Relaxed structures: CuGaO2

In CuGaO2, every Ga atom was replaced by Al, Sc or In. Each began in the structure of CuGaO2, and the atoms and the lattice relaxed within its symmetry.

CuGaO2 (R-3m), relaxed in BLYP (SIESTA):
{"group": "R-3m", "cell": {"a": 3.08, "c": 17.543}, "sites": [["Cu", "3a", 0, 0, 0], ["Ga", "3b", 0, 0, 0.5], ["O", "6c", 0, 0, 0.1082]]}

CuInO2 (R-3m), relaxed in BLYP (SIESTA):
{"group": "R-3m", "cell": {"a": 3.431, "c": 17.727}, "sites": [["Cu", "3a", 0, 0, 0], ["In", "3b", 0, 0, 0.5], ["O", "6c", 0, 0, 0.106]]}

CuScO2 (R-3m), held on the lattice of CuGaO2, relaxed in PBEsol (VASP):
{"group": "R-3m", "cell": {"a": 2.974, "c": 17.143}, "sites": [["Cu", "3a", 0, 0, 0], ["O", "6c", 0, 0, 0.1039], ["Sc", "3b", 0, 0, 0.5]]}

CuScO2 (R-3m), held on the lattice of CuGaO2, relaxed in LDA (GPAW):
{"group": "R-3m", "cell": {"a": 2.959, "c": 17.054}, "sites": [["Cu", "3a", 0, 0, 0], ["O", "6c", 0, 0, 0.1042], ["Sc", "3b", 0, 0, 0.5]]}

CuScO2 (R-3m), held on the lattice of CuGaO2, relaxed in BLYP (SIESTA):
{"group": "R-3m", "cell": {"a": 3.08, "c": 17.544}, "sites": [["Cu", "3a", 0, 0, 0], ["O", "6c", 0, 0, 0.1054], ["Sc", "3b", 0, 0, 0.5]]}
